Relaxed structures: TaAl3

The amount of Zr in TaAl3 was varied, by putting it in place of one Ta atom in cells of 36 and 20 atoms. In each cell the atoms and the lattice relaxed.

Zr substituting for Ta in TaAl3 (I4/mmm), 11.1% Zr, relaxed in r2SCAN (our DFT code):
{"group": "I4/mmm", "cell": {"a": 11.536, "c": 8.558}, "sites": [["Al", "2b", 0, 0, 0.5], ["Al", "4d", 0, 0.5, 0.25], ["Al", "8h", 0.1681, 0.1681, 0], ["Al", "8j", 0, 0.3333, 0.5], ["Al", "16k", 0.1666, 0.3334, 0.25], ["Al", "16n", 0, 0.1678, 0.2519], ["Ta", "8h", 0.1669, 0.1669, 0.5], ["Ta", "8i", 0, 0.3336, 0], ["Zr", "2a", 0, 0, 0]]}

Zr substituting for Ta in TaAl3 (I4/mmm), 11.1% Zr, relaxed in PBEsol (VASP):
{"group": "I4/mmm", "cell": {"a": 11.519, "c": 8.554}, "sites": [["Al", "2b", 0, 0, 0.5], ["Al", "4d", 0, 0.5, 0.25], ["Al", "8h", 0.168, 0.168, 0], ["Al", "8j", 0, 0.3333, 0.5], ["Al", "16k", 0.1666, 0.3334, 0.25], ["Al", "16n", 0, 0.1678, 0.2518], ["Ta", "8h", 0.1669, 0.1669, 0.5], ["Ta", "8i", 0, 0.3336, 0], ["Zr", "2a", 0, 0, 0]]}

Zr substituting for Ta in TaAl3 (I4/mmm), 11.1% Zr, relaxed in LDA (our DFT code):
{"group": "I4/mmm", "cell": {"a": 11.414, "c": 8.493}, "sites": [["Al", "2b", 0, 0, 0.5], ["Al", "4d", 0, 0.5, 0.25], ["Al", "8h", 0.168, 0.168, 0], ["Al", "8j", 0, 0.3333, 0.5], ["Al", "16k", 0.1666, 0.3334, 0.25], ["Al", "16n", 0, 0.1678, 0.2518], ["Ta", "8h", 0.1668, 0.1668, 0.5], ["Ta", "8i", 0, 0.3336, 0], ["Zr", "2a", 0, 0, 0]]}

Zr substituting for Ta in TaAl3 (I4/mmm), 11.1% Zr, relaxed in HSE06 (our DFT code):
{"group": "I4/mmm", "cell": {"a": 11.534, "c": 8.582}, "sites": [["Al", "2b", 0, 0, 0.5], ["Al", "4d", 0, 0.5, 0.25], ["Al", "8h", 0.168, 0.168, 0], ["Al", "8j", 0, 0.3332, 0.5], ["Al", "16k", 0.1667, 0.3333, 0.25], ["Al", "16n", 0, 0.1677, 0.2518], ["Ta", "8h", 0.1669, 0.1669, 0.5], ["Ta", "8i", 0, 0.3337, 0], ["Zr", "2a", 0, 0, 0]]}

Zr substituting for Ta in TaAl3 (I4/mmm), 20% Zr, relaxed in r2SCAN (our DFT code):
{"group": "I4/m", "cell": {"a": 8.617, "c": 8.602}, "sites": [["Al", "2b", 0, 0, 0.5], ["Al", "4d", 0, 0.5, 0.25], ["Al", "8h", 0.101, 0.3029, 0], ["Al", "16i", 0.1, 0.7986, 0.2518], ["Ta", "8h", 0.1013, 0.3004, 0.5], ["Zr", "2a", 0, 0, 0]]}

Zr substituting for Ta in TaAl3 (I4/mmm), 20% Zr, relaxed in PBEsol (VASP):
{"group": "I4/m", "cell": {"a": 8.602, "c": 8.595}, "sites": [["Al", "2b", 0, 0, 0.5], ["Al", "4d", 0, 0.5, 0.25], ["Al", "8h", 0.101, 0.3028, 0], ["Al", "16i", 0.0999, 0.7987, 0.2517], ["Ta", "8h", 0.1013, 0.3005, 0.5], ["Zr", "2a", 0, 0, 0]]}

Zr substituting for Ta in TaAl3 (I4/mmm), 20% Zr, relaxed in LDA (our DFT code):
{"group": "I4/m", "cell": {"a": 8.526, "c": 8.532}, "sites": [["Al", "2b", 0, 0, 0.5], ["Al", "4d", 0, 0.5, 0.25], ["Al", "8h", 0.101, 0.3028, 0], ["Al", "16i", 0.1, 0.7987, 0.2516], ["Ta", "8h", 0.1012, 0.3004, 0.5], ["Zr", "2a", 0, 0, 0]]}

Zr substituting for Ta in TaAl3 (I4/mmm), 20% Zr, relaxed in HSE06 (our DFT code):
{"group": "I4/m", "cell": {"a": 8.615, "c": 8.626}, "sites": [["Al", "2b", 0, 0, 0.5], ["Al", "4d", 0, 0.5, 0.25], ["Al", "8h", 0.101, 0.3028, 0], ["Al", "16i", 0.0999, 0.7987, 0.2517], ["Ta", "8h", 0.1013, 0.3004, 0.5], ["Zr", "2a", 0, 0, 0]]}
